Relaxed structures: InGa4BAs6

In InGa4BAs6, one In atom in 4 was replaced by Al, Sn or Pb. All runs used one cell of 48 atoms, in which the atoms and the lattice relaxed.

InGa4BAs6 (P-4m2), relaxed in r2SCAN:
{"group": "P-4m2", "cell": {"a": 3.934, "c": 17.05}, "sites": [["As", "2g", 0, 0.5, 0.2337], ["As", "2g", 0, 0.5, 0.5984], ["As", "2g", 0, 0.5, 0.9351], ["B", "1a", 0, 0, 0], ["Ga", "2e", 0, 0, 0.3182], ["Ga", "2f", 0.5, 0.5, 0.1497], ["In", "1c", 0.5, 0.5, 0.5]]}

InGa4BAs6 (P-4m2), relaxed in PBEsol:
{"group": "P-4m2", "cell": {"a": 3.924, "c": 16.997}, "sites": [["As", "2g", 0, 0.5, 0.2332], ["As", "2g", 0, 0.5, 0.5984], ["As", "2g", 0, 0.5, 0.9362], ["B", "1a", 0, 0, 0], ["Ga", "2e", 0, 0, 0.3179], ["Ga", "2f", 0.5, 0.5, 0.1489], ["In", "1c", 0.5, 0.5, 0.5]]}

InGa4BAs6 (P-4m2), relaxed in r2SCAN+rVV10:
{"group": "P-4m2", "cell": {"a": 3.919, "c": 16.995}, "sites": [["As", "2g", 0, 0.5, 0.2336], ["As", "2g", 0, 0.5, 0.5985], ["As", "2g", 0, 0.5, 0.9352], ["B", "1a", 0, 0, 0], ["Ga", "2e", 0, 0, 0.3181], ["Ga", "2f", 0.5, 0.5, 0.1496], ["In", "1c", 0.5, 0.5, 0.5]]}

InGa4BAs6 (P-4m2), relaxed in HSE06:
{"group": "P-4m2", "cell": {"a": 3.934, "c": 17.113}, "sites": [["As", "2g", 0, 0.5, 0.2338], ["As", "2g", 0, 0.5, 0.5979], ["As", "2g", 0, 0.5, 0.9356], ["B", "1a", 0, 0, 0], ["Ga", "2e", 0, 0, 0.3184], ["Ga", "2f", 0.5, 0.5, 0.1495], ["In", "1c", 0.5, 0.5, 0.5]]}

Al substituting for In in InGa4BAs6 (P-4m2), 1 in 4, relaxed in r2SCAN:
{"group": "I-4m2", "cell": {"a": 7.849, "c": 33.933}, "sites": [["Al", "2c", 0, 0.5, 0.25], ["As", "8i", 0, 0.2472, 0.8819], ["As", "8i", 0, 0.2499, 0.0325], ["As", "8i", 0, 0.25, 0.7008], ["As", "8i", 0, 0.2505, 0.5328], ["As", "8i", 0, 0.2508, 0.3828], ["As", "8i", 0, 0.2621, 0.2037], ["B", "8g", 0.2495, 0.2495, 0], ["Ga", "4e", 0, 0, 0.0751], ["Ga", "4e", 0, 0, 0.4248], ["Ga", "4f", 0, 0.5, 0.0749], ["Ga", "4f", 0, 0.5, 0.5762], ["Ga", "16j", 0.2471, 0.2519, 0.1602], ["In", "2d", 0, 0.5, 0.75], ["In", "4e", 0, 0, 0.25]]}

Al substituting for In in InGa4BAs6 (P-4m2), 1 in 4, relaxed in PBEsol:
{"group": "I-4m2", "cell": {"a": 7.828, "c": 33.846}, "sites": [["Al", "2c", 0, 0.5, 0.25], ["As", "8i", 0, 0.2473, 0.8822], ["As", "8i", 0, 0.2499, 0.0319], ["As", "8i", 0, 0.25, 0.7008], ["As", "8i", 0, 0.2505, 0.5323], ["As", "8i", 0, 0.2507, 0.383], ["As", "8i", 0, 0.2619, 0.2036], ["B", "8g", 0.2497, 0.2497, 0], ["Ga", "4e", 0, 0, 0.0747], ["Ga", "4e", 0, 0, 0.4251], ["Ga", "4f", 0, 0.5, 0.0746], ["Ga", "4f", 0, 0.5, 0.5758], ["Ga", "16j", 0.2471, 0.2518, 0.16], ["In", "2d", 0, 0.5, 0.75], ["In", "4e", 0, 0, 0.2499]]}

Al substituting for In in InGa4BAs6 (P-4m2), 1 in 4, relaxed in r2SCAN+rVV10:
{"group": "I-4m2", "cell": {"a": 7.82, "c": 33.826}, "sites": [["Al", "2c", 0, 0.5, 0.25], ["As", "8i", 0, 0.2472, 0.8819], ["As", "8i", 0, 0.2499, 0.0324], ["As", "8i", 0, 0.25, 0.7008], ["As", "8i", 0, 0.2505, 0.5328], ["As", "8i", 0, 0.2508, 0.3828], ["As", "8i", 0, 0.262, 0.2037], ["B", "8g", 0.2496, 0.2496, 0], ["Ga", "4e", 0, 0, 0.075], ["Ga", "4e", 0, 0, 0.4248], ["Ga", "4f", 0, 0.5, 0.0749], ["Ga", "4f", 0, 0.5, 0.5761], ["Ga", "16j", 0.247, 0.2518, 0.1601], ["In", "2d", 0, 0.5, 0.75], ["In", "4e", 0, 0, 0.25]]}

Al substituting for In in InGa4BAs6 (P-4m2), 1 in 4, relaxed in HSE06:
{"group": "I-4m2", "cell": {"a": 7.847, "c": 34.066}, "sites": [["Al", "2c", 0, 0.5, 0.25], ["As", "8i", 0, 0.2473, 0.8819], ["As", "8i", 0, 0.2499, 0.0322], ["As", "8i", 0, 0.2499, 0.7011], ["As", "8i", 0, 0.2505, 0.5325], ["As", "8i", 0, 0.2507, 0.3828], ["As", "8i", 0, 0.2619, 0.2039], ["B", "8g", 0.2496, 0.2496, 0], ["Ga", "4e", 0, 0, 0.075], ["Ga", "4e", 0, 0, 0.4249], ["Ga", "4f", 0, 0.5, 0.0749], ["Ga", "4f", 0, 0.5, 0.576], ["Ga", "16j", 0.2472, 0.2519, 0.1602], ["In", "2d", 0, 0.5, 0.75], ["In", "4e", 0, 0, 0.2499]]}

Sn substituting for In in InGa4BAs6 (P-4m2), 1 in 4, relaxed in r2SCAN:
{"group": "I-4m2", "cell": {"a": 7.906, "c": 33.953}, "sites": [["As", "8i", 0, 0.2469, 0.2008], ["As", "8i", 0, 0.2485, 0.8835], ["As", "8i", 0, 0.2499, 0.0317], ["As", "8i", 0, 0.2503, 0.5318], ["As", "8i", 0, 0.2504, 0.3839], ["As", "8i", 0, 0.2519, 0.7004], ["B", "8g", 0.2498, 0.2498, 0], ["Ga", "4e", 0, 0, 0.0737], ["Ga", "4e", 0, 0, 0.4263], ["Ga", "4f", 0, 0.5, 0.0736], ["Ga", "4f", 0, 0.5, 0.5741], ["Ga", "16j", 0.2482, 0.2489, 0.6581], ["In", "2d", 0, 0.5, 0.75], ["In", "4e", 0, 0, 0.2516], ["Sn", "2c", 0, 0.5, 0.25]]}

Sn substituting for In in InGa4BAs6 (P-4m2), 1 in 4, relaxed in PBEsol:
{"group": "I-4m2", "cell": {"a": 7.884, "c": 33.846}, "sites": [["As", "8i", 0, 0.2461, 0.2007], ["As", "8i", 0, 0.2484, 0.8838], ["As", "8i", 0, 0.25, 0.0311], ["As", "8i", 0, 0.2502, 0.5312], ["As", "8i", 0, 0.2505, 0.3843], ["As", "8i", 0, 0.2522, 0.7003], ["B", "8g", 0.2499, 0.2499, 0], ["Ga", "4e", 0, 0, 0.0733], ["Ga", "4e", 0, 0, 0.4266], ["Ga", "4f", 0, 0.5, 0.0732], ["Ga", "4f", 0, 0.5, 0.5738], ["Ga", "16j", 0.2484, 0.2489, 0.658], ["In", "2d", 0, 0.5, 0.75], ["In", "4e", 0, 0, 0.2517], ["Sn", "2c", 0, 0.5, 0.25]]}

Sn substituting for In in InGa4BAs6 (P-4m2), 1 in 4, relaxed in r2SCAN+rVV10:
{"group": "I-4m2", "cell": {"a": 7.878, "c": 33.808}, "sites": [["As", "8i", 0, 0.2469, 0.2008], ["As", "8i", 0, 0.2484, 0.8836], ["As", "8i", 0, 0.2499, 0.0316], ["As", "8i", 0, 0.2503, 0.5317], ["As", "8i", 0, 0.2504, 0.384], ["As", "8i", 0, 0.252, 0.7003], ["B", "8g", 0.2497, 0.2497, 0], ["Ga", "4e", 0, 0, 0.0736], ["Ga", "4e", 0, 0, 0.4264], ["Ga", "4f", 0, 0.5, 0.0735], ["Ga", "4f", 0, 0.5, 0.5741], ["Ga", "16j", 0.2483, 0.2489, 0.658], ["In", "2d", 0, 0.5, 0.75], ["In", "4e", 0, 0, 0.2516], ["Sn", "2c", 0, 0.5, 0.25]]}

Sn substituting for In in InGa4BAs6 (P-4m2), 1 in 4, relaxed in HSE06:
{"group": "I-4m2", "cell": {"a": 7.905, "c": 34.068}, "sites": [["As", "8i", 0, 0.2472, 0.2012], ["As", "8i", 0, 0.2484, 0.8834], ["As", "8i", 0, 0.2499, 0.0314], ["As", "8i", 0, 0.2504, 0.5316], ["As", "8i", 0, 0.2505, 0.3839], ["As", "8i", 0, 0.252, 0.7006], ["B", "8g", 0.2497, 0.2497, 0], ["Ga", "4e", 0, 0, 0.0736], ["Ga", "4e", 0, 0, 0.4264], ["Ga", "4f", 0, 0.5, 0.0735], ["Ga", "4f", 0, 0.5, 0.5741], ["Ga", "16j", 0.2483, 0.2488, 0.6582], ["In", "2d", 0, 0.5, 0.75], ["In", "4e", 0, 0, 0.2516], ["Sn", "2c", 0, 0.5, 0.25]]}

Pb substituting for In in InGa4BAs6 (P-4m2), 1 in 4, relaxed in r2SCAN:
{"group": "I-4m2", "cell": {"a": 7.891, "c": 34.242}, "sites": [["As", "8i", 0, 0.2378, 0.1986], ["As", "8i", 0, 0.2495, 0.5319], ["As", "8i", 0, 0.2499, 0.3836], ["As", "8i", 0, 0.2502, 0.0321], ["As", "8i", 0, 0.2515, 0.7004], ["As", "8i", 0, 0.2518, 0.8844], ["B", "8g", 0.2495, 0.2495, 0.5], ["Ga", "4e", 0, 0, 0.0742], ["Ga", "4e", 0, 0, 0.4258], ["Ga", "4f", 0, 0.5, 0.0743], ["Ga", "4f", 0, 0.5, 0.5734], ["Ga", "16j", 0.2477, 0.2515, 0.6578], ["In", "2d", 0, 0.5, 0.75], ["In", "4e", 0, 0, 0.2511], ["Pb", "2c", 0, 0.5, 0.25]]}

Pb substituting for In in InGa4BAs6 (P-4m2), 1 in 4, relaxed in PBEsol:
{"group": "I-4m2", "cell": {"a": 7.875, "c": 34.061}, "sites": [["As", "8i", 0, 0.2376, 0.1989], ["As", "8i", 0, 0.2495, 0.5313], ["As", "8i", 0, 0.2502, 0.0313], ["As", "8i", 0, 0.2502, 0.384], ["As", "8i", 0, 0.251, 0.8846], ["As", "8i", 0, 0.2523, 0.7003], ["B", "8g", 0.2496, 0.2496, 0.5], ["Ga", "4e", 0, 0, 0.0735], ["Ga", "4e", 0, 0, 0.4263], ["Ga", "4f", 0, 0.5, 0.0736], ["Ga", "4f", 0, 0.5, 0.5731], ["Ga", "16j", 0.2478, 0.251, 0.6576], ["In", "2d", 0, 0.5, 0.75], ["In", "4e", 0, 0, 0.2516], ["Pb", "2c", 0, 0.5, 0.25]]}

Pb substituting for In in InGa4BAs6 (P-4m2), 1 in 4, relaxed in r2SCAN+rVV10:
{"group": "I-4m2", "cell": {"a": 7.861, "c": 34.12}, "sites": [["As", "8i", 0, 0.2378, 0.1986], ["As", "8i", 0, 0.2495, 0.5318], ["As", "8i", 0, 0.2499, 0.3837], ["As", "8i", 0, 0.2501, 0.032], ["As", "8i", 0, 0.2516, 0.7004], ["As", "8i", 0, 0.2518, 0.8844], ["B", "8g", 0.2495, 0.2495, 0.5], ["Ga", "4e", 0, 0, 0.0741], ["Ga", "4e", 0, 0, 0.4258], ["Ga", "4f", 0, 0.5, 0.0742], ["Ga", "4f", 0, 0.5, 0.5734], ["Ga", "16j", 0.2476, 0.2514, 0.6578], ["In", "2d", 0, 0.5, 0.75], ["In", "4e", 0, 0, 0.2511], ["Pb", "2c", 0, 0.5, 0.25]]}

Pb substituting for In in InGa4BAs6 (P-4m2), 1 in 4, relaxed in HSE06:
{"group": "I-4m2", "cell": {"a": 7.877, "c": 34.444}, "sites": [["As", "8i", 0, 0.2376, 0.1985], ["As", "8i", 0, 0.2495, 0.5318], ["As", "8i", 0, 0.2498, 0.3834], ["As", "8i", 0, 0.2502, 0.032], ["As", "8i", 0, 0.2511, 0.7008], ["As", "8i", 0, 0.2528, 0.8845], ["B", "8g", 0.2494, 0.2494, 0.5], ["Ga", "4e", 0, 0, 0.0743], ["Ga", "4e", 0, 0, 0.4256], ["Ga", "4f", 0, 0.5, 0.0745], ["Ga", "4f", 0, 0.5, 0.5732], ["Ga", "16j", 0.2476, 0.2522, 0.842], ["In", "2d", 0, 0.5, 0.75], ["In", "4e", 0, 0, 0.2507], ["Pb", "2c", 0, 0.5, 0.25]]}
